Pt2Pd3Ni3 (Pmmm)

This crystal was modelled from Fe2Pd3Ni3 (Pmmm) by replacing Fe by Pt.

We optimised the atoms and lattice with plane-wave PBEsol, keeping the symmetry. For comparison we relaxed it with the hybrid HSE06, the machine-learned potential SevenNet-l3i5 and r2SCAN.

Computing times, on virtual CPUs of a shared AMD EPYC server
Method | k-points | One run
PBEsol | 10×9×5 | 85 s on 1 CPU
r2SCAN | 10×9×5 | 93 s on 1 CPU
HSE06 | 8×7×4 | 1.7 min on 8 CPUs
HISS | 8×7×4 | 1.8 min on 8 CPUs
SevenNet-l3i5 | n/a | under 1 s on 1 CPU
PBEsol+DMFT (w2dynamics) | 10×10×6 | not given
One run is the wall time to compute the 8-atom cell from scratch, at fixed geometry with those k-points, plus any analysis of its bands, orbitals and charges, which differs between methods. DMFT's k-points and times are for primitive cells, which can have fewer atoms, and one run covers its bands and all the iterations of its loop.

HSE06 tends to make a metal's bands too wide and its moments too large, so a GGA is often nearer to measurement. The density of states is a broadened average over interpolated bands, and can be 20% or more from the value at the Fermi level itself. Bulk Pt2Pd3Ni3 was computed with parallel spins. At its relaxed geometry under PBEsol, one antiparallel start ends about 20 meV per magnetic atom higher, and no other order was tried.

Orthorhombic, Pmmm (No. 47), with a = 3.793 Å, b = 3.794 Å, c = 7.352 Å
Pt 2q (0, 0, 0.239)
Ni 1e (0, 1/2, 0), 1b (1/2, 0, 0), 1d (1/2, 0, 1/2)
Pd 1g (0, 1/2, 1/2), 2t (1/2, 1/2, 0.239)

Property | Method and value
Formation energy (eV/atom) | PBEsol gives −0.018, SevenNet-l3i5 gives −0.028
Spin moment per atom (μB) | PBEsol gives 0.44, HSE06 gives 0.63, r2SCAN gives 0.57
Volume per atom (Å³) | PBEsol gives 13.23, SevenNet-l3i5 gives 13.84
Bulk modulus (GPa) | PBEsol gives 228, SevenNet-l3i5 gives 196
Density of states at E_F (states/eV per atom) | PBEsol gives 1.58, HSE06 gives 0.44, r2SCAN gives 0.96
Shear modulus (GPa) | PBEsol gives 85, SevenNet-l3i5 gives 68
Debye temperature from elasticity (K) | PBEsol gives 349, SevenNet-l3i5 gives 315

It has no band gap in PBEsol, and the states at the Fermi level are mainly Ni d and Pd d. It has none in HSE06 either. Dynamical mean-field theory (PBEsol+DMFT in w2dynamics; U = 8.5 eV and J = 0.93 eV on Ni d; U = 5.1 eV and J = 0.7 eV on Pd d) describes the paramagnet at 600 K. Such results depend on U and J. The paramagnet is a Fermi liquid. It has a mass enhancement of 1.8 and no large unscreened d moment.

At 0 K, PBEsol finds no imaginary vibration at the zone centre, though r2SCAN finds it unstable, with imaginary vibration at the zone centre (down to 140i cm⁻¹).